Relaxed structures: Cr2C

Biaxial strain was applied to Cr2C in the (001) plane. Positive strain is tensile. The atoms and the rest of the lattice relaxed, so that the only stress is the imposed one.

Cr2C (Fddd), -1.5% biaxial strain in the (001) plane, relaxed in r2SCAN (VASP):
{"group": "Fddd", "origin": 2, "cell": {"a": 4.032, "b": 7.249, "c": 14.174}, "sites": [["C", "16g", 0.125, 0.125, 0.2513], ["Cr", "16f", 0.125, 0.2898, 0.125], ["Cr", "16g", 0.125, 0.125, 0.5413]]}

Cr2C (Fddd), -1.5% biaxial strain in the (001) plane, relaxed in PBEsol (GPAW):
{"group": "Fddd", "origin": 2, "cell": {"a": 4.013, "b": 7.223, "c": 14.115}, "sites": [["C", "16g", 0.125, 0.125, 0.4989], ["Cr", "16f", 0.125, 0.2898, 0.625], ["Cr", "16g", 0.125, 0.125, 0.0412]]}

Cr2C (Fddd), -3% biaxial strain in the (001) plane, relaxed in r2SCAN (VASP):
{"group": "Fddd", "origin": 2, "cell": {"a": 3.97, "b": 7.139, "c": 14.335}, "sites": [["C", "16g", 0.125, 0.125, 0.4989], ["Cr", "16f", 0.125, 0.29, 0.625], ["Cr", "16g", 0.125, 0.125, 0.0415]]}

Cr2C (Fddd), -3% biaxial strain in the (001) plane, relaxed in PBEsol (GPAW):
{"group": "Fddd", "origin": 2, "cell": {"a": 3.952, "b": 7.113, "c": 14.27}, "sites": [["C", "16g", 0.125, 0.125, 0.4991], ["Cr", "16f", 0.125, 0.29, 0.625], ["Cr", "16g", 0.125, 0.125, 0.0415]]}

Cr2C (Fddd), -4.5% biaxial strain in the (001) plane, relaxed in r2SCAN (VASP):
{"group": "Fddd", "origin": 2, "cell": {"a": 3.909, "b": 7.029, "c": 14.51}, "sites": [["C", "16g", 0.125, 0.125, 0.499], ["Cr", "16f", 0.125, 0.2903, 0.625], ["Cr", "16g", 0.125, 0.125, 0.0418]]}

Cr2C (Fddd), -4.5% biaxial strain in the (001) plane, relaxed in PBEsol (GPAW):
{"group": "Fddd", "origin": 2, "cell": {"a": 3.891, "b": 7.003, "c": 14.439}, "sites": [["C", "16g", 0.125, 0.125, 0.4991], ["Cr", "16f", 0.125, 0.2901, 0.625], ["Cr", "16g", 0.125, 0.125, 0.0418]]}

Cr2C (Fddd), -4.5% biaxial strain in the (001) plane, other dimensions held, relaxed in r2SCAN (VASP):
{"group": "Fddd", "origin": 2, "cell": {"a": 3.909, "b": 7.029, "c": 14.019}, "sites": [["C", "16g", 0.125, 0.125, 0.4991], ["Cr", "16f", 0.125, 0.2905, 0.625], ["Cr", "16g", 0.125, 0.125, 0.042]]}

Cr2C (Fddd), -4.5% biaxial strain in the (001) plane, other dimensions held, relaxed in PBEsol (GPAW):
{"group": "Fddd", "origin": 2, "cell": {"a": 3.891, "b": 7.003, "c": 13.964}, "sites": [["C", "16g", 0.125, 0.125, 0.4992], ["Cr", "16f", 0.125, 0.2903, 0.625], ["Cr", "16g", 0.125, 0.125, 0.0419]]}
